Relaxed structures: KMo6S8

In KMo6S8, one S atom in 16 (3-fold site) was replaced by C, P or Cl. All runs used one cell of 30 atoms, in which the atoms and the lattice relaxed.

KMo6S8 (R-3), relaxed in SOGGA (VASP):
{"group": "R-3", "cell": {"a": 9.044, "c": 11.528}, "sites": [["K", "3a", 0, 0, 0], ["Mo", "18f", 0.0126, 0.1778, 0.3983], ["S", "6c", 0, 0, 0.244], ["S", "18f", 0.0143, 0.3716, 0.2471]]}

KMo6S8 (R-3), relaxed in HSE06 (our DFT code):
{"group": "R-3", "cell": {"a": 9.398, "c": 11.684}, "sites": [["K", "3a", 0, 0, 0], ["Mo", "18f", 0.0084, 0.165, 0.4068], ["S", "6c", 0, 0, 0.2501], ["S", "18f", 0.0195, 0.3111, 0.5839]]}

C substituting for S (3-fold site) in KMo6S8 (R-3), 1 in 16, relaxed in r2SCAN (our DFT code):
{"group": "R3", "cell": {"a": 9.459, "c": 22.952}, "sites": [["C", "3a", 0, 0, 0.8467], ["K", "3a", 0, 0, 0.5027], ["K", "3a", 0, 0, 0.9808], ["Mo", "9b", 0.012, 0.8449, 0.2998], ["Mo", "9b", 0.0135, 0.8337, 0.8004], ["Mo", "9b", 0.165, 0.0079, 0.7051], ["Mo", "9b", 0.165, 0.0092, 0.2031], ["S", "3a", 0, 0, 0.1215], ["S", "3a", 0, 0, 0.3792], ["S", "3a", 0, 0, 0.6256], ["S", "9b", 0.0191, 0.7069, 0.2091], ["S", "9b", 0.0198, 0.643, 0.3743], ["S", "9b", 0.0423, 0.3497, 0.4613], ["S", "9b", 0.0433, 0.3552, 0.9614]]}

C substituting for S (3-fold site) in KMo6S8 (R-3), 1 in 16, relaxed in PBEsol (our DFT code):
{"group": "R3", "cell": {"a": 9.225, "c": 22.699}, "sites": [["C", "3a", 0, 0, 0.1494], ["K", "3a", 0, 0, 0.0203], ["K", "3a", 0, 0, 0.4975], ["Mo", "9b", 0.011, 0.1731, 0.2972], ["Mo", "9b", 0.012, 0.1726, 0.7992], ["Mo", "9b", 0.164, 0.6816, 0.8641], ["Mo", "9b", 0.1729, 0.6802, 0.3647], ["S", "3a", 0, 0, 0.3759], ["S", "3a", 0, 0, 0.6195], ["S", "3a", 0, 0, 0.8801], ["S", "9b", 0.0131, 0.3745, 0.8731], ["S", "9b", 0.0188, 0.3751, 0.3733], ["S", "9b", 0.0407, 0.69, 0.4561], ["S", "9b", 0.0428, 0.6948, 0.9582]]}

C substituting for S (3-fold site) in KMo6S8 (R-3), 1 in 16, relaxed in SOGGA (VASP):
{"group": "R3", "cell": {"a": 9.153, "c": 22.664}, "sites": [["C", "3a", 0, 0, 0.8515], ["K", "3a", 0, 0, 0.5024], ["K", "3a", 0, 0, 0.9797], ["Mo", "9b", 0.0141, 0.8384, 0.3023], ["Mo", "9b", 0.0162, 0.8306, 0.8029], ["Mo", "9b", 0.1706, 0.4918, 0.369], ["Mo", "9b", 0.1716, 0.4922, 0.8672], ["S", "3a", 0, 0, 0.1199], ["S", "3a", 0, 0, 0.3806], ["S", "3a", 0, 0, 0.6239], ["S", "9b", 0.0131, 0.6373, 0.3754], ["S", "9b", 0.016, 0.6425, 0.8777], ["S", "9b", 0.0407, 0.3451, 0.4598], ["S", "9b", 0.0413, 0.3509, 0.9597]]}

C substituting for S (3-fold site) in KMo6S8 (R-3), 1 in 16, relaxed in HSE06 (our DFT code):
{"group": "R3", "cell": {"a": 9.486, "c": 22.83}, "sites": [["C", "3a", 0, 0, 0.845], ["K", "3a", 0, 0, 0.5027], ["K", "3a", 0, 0, 0.9815], ["Mo", "9b", 0.0109, 0.8464, 0.2991], ["Mo", "9b", 0.0183, 0.8368, 0.8001], ["Mo", "9b", 0.1625, 0.0078, 0.7057], ["Mo", "9b", 0.1632, 0.0086, 0.2035], ["S", "3a", 0, 0, 0.1219], ["S", "3a", 0, 0, 0.3788], ["S", "3a", 0, 0, 0.6261], ["S", "9b", 0.0198, 0.7111, 0.7076], ["S", "9b", 0.02, 0.7102, 0.2082], ["S", "9b", 0.0451, 0.3576, 0.9618], ["S", "9b", 0.0453, 0.3527, 0.462]]}

P substituting for S (3-fold site) in KMo6S8 (R-3), 1 in 16, relaxed in r2SCAN (our DFT code):
{"group": "R3", "cell": {"a": 9.318, "c": 23.608}, "sites": [["K", "3a", 0, 0, 0.0029], ["K", "3a", 0, 0, 0.4995], ["Mo", "9b", 0.0077, 0.8398, 0.2974], ["Mo", "9b", 0.0092, 0.8414, 0.7978], ["Mo", "9b", 0.1658, 0.0059, 0.2028], ["Mo", "9b", 0.1666, 0.0081, 0.7019], ["P", "3a", 0, 0, 0.8772], ["S", "3a", 0, 0, 0.1251], ["S", "3a", 0, 0, 0.3751], ["S", "3a", 0, 0, 0.624], ["S", "9b", 0.0123, 0.6988, 0.2099], ["S", "9b", 0.018, 0.7031, 0.7083], ["S", "9b", 0.0369, 0.3515, 0.4562], ["S", "9b", 0.0376, 0.3513, 0.9577]]}

P substituting for S (3-fold site) in KMo6S8 (R-3), 1 in 16, relaxed in PBEsol (our DFT code):
{"group": "R3", "cell": {"a": 9.064, "c": 23.239}, "sites": [["K", "3a", 0, 0, 0.0024], ["K", "3a", 0, 0, 0.4995], ["Mo", "9b", 0.0124, 0.8343, 0.3008], ["Mo", "9b", 0.0142, 0.835, 0.8008], ["Mo", "9b", 0.1678, 0.4902, 0.8661], ["Mo", "9b", 0.1682, 0.4903, 0.3652], ["P", "3a", 0, 0, 0.8787], ["S", "3a", 0, 0, 0.1229], ["S", "3a", 0, 0, 0.3775], ["S", "3a", 0, 0, 0.6215], ["S", "9b", 0.0159, 0.6487, 0.8773], ["S", "9b", 0.016, 0.6455, 0.3762], ["S", "9b", 0.0371, 0.3469, 0.4561], ["S", "9b", 0.0385, 0.3475, 0.9567]]}

P substituting for S (3-fold site) in KMo6S8 (R-3), 1 in 16, relaxed in SOGGA (VASP):
{"group": "R3", "cell": {"a": 9.006, "c": 23.198}, "sites": [["K", "3a", 0, 0, 0.0024], ["K", "3a", 0, 0, 0.4996], ["Mo", "9b", 0.0129, 0.8339, 0.3009], ["Mo", "9b", 0.0145, 0.8342, 0.801], ["Mo", "9b", 0.1673, 0.4892, 0.866], ["Mo", "9b", 0.1676, 0.4891, 0.365], ["P", "3a", 0, 0, 0.8787], ["S", "3a", 0, 0, 0.1228], ["S", "3a", 0, 0, 0.3775], ["S", "3a", 0, 0, 0.6215], ["S", "9b", 0.0146, 0.648, 0.8775], ["S", "9b", 0.0148, 0.6447, 0.3763], ["S", "9b", 0.0365, 0.3458, 0.456], ["S", "9b", 0.038, 0.3461, 0.9565]]}

P substituting for S (3-fold site) in KMo6S8 (R-3), 1 in 16, relaxed in HSE06 (our DFT code):
{"group": "R3", "cell": {"a": 9.353, "c": 23.543}, "sites": [["K", "3a", 0, 0, 0.0031], ["K", "3a", 0, 0, 0.4995], ["Mo", "9b", 0.0077, 0.8416, 0.2964], ["Mo", "9b", 0.0091, 0.8434, 0.797], ["Mo", "9b", 0.1637, 0.0057, 0.2039], ["Mo", "9b", 0.1644, 0.008, 0.7029], ["P", "3a", 0, 0, 0.8766], ["S", "3a", 0, 0, 0.1262], ["S", "3a", 0, 0, 0.3741], ["S", "3a", 0, 0, 0.625], ["S", "9b", 0.011, 0.7011, 0.2092], ["S", "9b", 0.0174, 0.7057, 0.7075], ["S", "9b", 0.0395, 0.3545, 0.4566], ["S", "9b", 0.0402, 0.3543, 0.9584]]}

Cl substituting for S (3-fold site) in KMo6S8 (R-3), 1 in 16, relaxed in r2SCAN (our DFT code):
{"group": "R3", "cell": {"a": 9.372, "c": 23.375}, "sites": [["Cl", "3a", 0, 0, 0.8787], ["K", "3a", 0, 0, 0.0007], ["K", "3a", 0, 0, 0.5001], ["Mo", "9b", 0.0088, 0.8404, 0.7959], ["Mo", "9b", 0.01, 0.8424, 0.2975], ["Mo", "9b", 0.1676, 0.0092, 0.2024], ["Mo", "9b", 0.1681, 0.0088, 0.7025], ["S", "3a", 0, 0, 0.124], ["S", "3a", 0, 0, 0.3759], ["S", "3a", 0, 0, 0.6242], ["S", "9b", 0.0178, 0.6431, 0.3754], ["S", "9b", 0.0188, 0.6443, 0.874], ["S", "9b", 0.0399, 0.3523, 0.9584], ["S", "9b", 0.0417, 0.3529, 0.4593]]}

Cl substituting for S (3-fold site) in KMo6S8 (R-3), 1 in 16, relaxed in PBEsol (our DFT code):
{"group": "R3", "cell": {"a": 9.131, "c": 23.042}, "sites": [["Cl", "3a", 0, 0, 0.8798], ["K", "3a", 0, 0, 0.0005], ["K", "3a", 0, 0, 0.5001], ["Mo", "9b", 0.0113, 0.8353, 0.799], ["Mo", "9b", 0.012, 0.8369, 0.3002], ["Mo", "9b", 0.1697, 0.491, 0.3667], ["Mo", "9b", 0.1699, 0.4909, 0.8663], ["S", "3a", 0, 0, 0.1221], ["S", "3a", 0, 0, 0.3779], ["S", "3a", 0, 0, 0.6224], ["S", "9b", 0.0146, 0.6411, 0.3764], ["S", "9b", 0.0149, 0.641, 0.8753], ["S", "9b", 0.0391, 0.3488, 0.9575], ["S", "9b", 0.0399, 0.349, 0.4576]]}

Cl substituting for S (3-fold site) in KMo6S8 (R-3), 1 in 16, relaxed in SOGGA (VASP):
{"group": "R3", "cell": {"a": 9.076, "c": 22.999}, "sites": [["Cl", "3a", 0, 0, 0.8796], ["K", "3a", 0, 0, 0.0004], ["K", "3a", 0, 0, 0.5001], ["Mo", "9b", 0.0119, 0.8349, 0.7992], ["Mo", "9b", 0.0126, 0.8363, 0.3004], ["Mo", "9b", 0.1692, 0.4899, 0.3665], ["Mo", "9b", 0.1694, 0.4898, 0.8662], ["S", "3a", 0, 0, 0.1221], ["S", "3a", 0, 0, 0.3779], ["S", "3a", 0, 0, 0.6224], ["S", "9b", 0.0133, 0.6404, 0.3765], ["S", "9b", 0.0137, 0.6401, 0.8755], ["S", "9b", 0.0387, 0.3477, 0.9574], ["S", "9b", 0.0395, 0.3479, 0.4574]]}

Cl substituting for S (3-fold site) in KMo6S8 (R-3), 1 in 16, relaxed in HSE06 (our DFT code):
{"group": "R3", "cell": {"a": 9.396, "c": 23.324}, "sites": [["Cl", "3a", 0, 0, 0.8778], ["K", "3a", 0, 0, 0.001], ["K", "3a", 0, 0, 0.5002], ["Mo", "9b", 0.0083, 0.8425, 0.7953], ["Mo", "9b", 0.0104, 0.8448, 0.2967], ["Mo", "9b", 0.1656, 0.0082, 0.7035], ["Mo", "9b", 0.166, 0.0092, 0.2032], ["S", "3a", 0, 0, 0.1249], ["S", "3a", 0, 0, 0.3751], ["S", "3a", 0, 0, 0.625], ["S", "9b", 0.0204, 0.6438, 0.375], ["S", "9b", 0.0216, 0.7104, 0.2069], ["S", "9b", 0.0418, 0.355, 0.9583], ["S", "9b", 0.0434, 0.3554, 0.4597]]}
